Relaxed structures: Ge

In pure Ge, every Ge atom was replaced by C or Sn. Each began in the structure of Ge, and the atoms and the lattice relaxed within its symmetry.

Ge (Fd-3m), relaxed in vdW-DF-cx (VASP):
{"group": "Fd-3m", "origin": 2, "cell": {"a": 5.737}, "sites": [["Ge", "8a", 0.125, 0.125, 0.125]]}
